Zr2S3Te (R-3m)

This crystal was derived from Sn2S3Se (R-3m; itself made from SnS2 by substitution) by replacing Se by Te, then replacing Sn by Zr.

The geometry is from PBEsol (VASP, 500 eV cutoff) under symmetry constraints. Single-point runs followed with the hybrid r2SCANh (VASP). Values from the machine-learned potential SevenNet-l3i5 follow a separate relaxation.

Computing times, on virtual CPUs of a shared server
Method | k-points | One run
PBEsol (VASP) | 5×5×5 | 5 min on 1 CPU
r2SCANh (VASP) | 3×3×3 | 6.2 min on 8 CPUs
SevenNet-l3i5 | n/a | under 1 s on 1 CPU
One run is the wall time to compute the 12-atom cell from scratch, at fixed geometry with those k-points, plus any analysis of its bands, orbitals and charges, which differs between methods.

Spin-orbit coupling is left out of the properties listed below, though the crystal holds Te. The formation energy's elemental references include the S8 molecule.

Property | PBEsol | r2SCANh | SevenNet-l3i5
Band gap (eV) | 0.00 | 0.22 | n/a
Formation energy (eV/atom) | −1.387 | n/a | −1.347
Volume per atom (Å³) | 24.31 | n/a | 25.83
Bulk modulus (GPa) | n/a | n/a | 38

It has no band gap in PBEsol.

At 0 K, SevenNet-l3i5 finds no imaginary vibration at the zone centre.

data_Zr2S3Te
_symmetry_space_group_name_H-M 'R-3m'
_symmetry_Int_Tables_number 166
_cell_length_a 7.562
_cell_length_b 7.562
_cell_length_c 17.67
_cell_angle_alpha 90
_cell_angle_beta 90
_cell_angle_gamma 120
loop_
_atom_site_label
_atom_site_fract_x
_atom_site_fract_y
_atom_site_fract_z
S1 0.1563 0.3126 0.0864
Te1 0 0 0.2738
Zr1 0 0.5 0.5
Zr2 0 0 0